Relaxed structures: CdHgSSe

In CdHgSSe, every Hg atom was replaced by Mg or Zn. Each began in the structure of CdHgSSe, and the atoms and the lattice relaxed within its symmetry.

CdMgSSe (R3m), relaxed in LDA (VASP):
{"group": "R3m", "cell": {"a": 4.123, "c": 20.07}, "sites": [["Cd", "3a", 0, 0, 0.0028], ["Mg", "3a", 0, 0, 0.4973], ["S", "3a", 0, 0, 0.3768], ["Se", "3a", 0, 0, 0.8731]]}

CdZnSSe (R3m), relaxed in LDA (VASP):
{"group": "R3m", "cell": {"a": 4.008, "c": 19.693}, "sites": [["Cd", "3a", 0, 0, 0.9981], ["S", "3a", 0, 0, 0.619], ["Se", "3a", 0, 0, 0.1301], ["Zn", "3a", 0, 0, 0.5028]]}
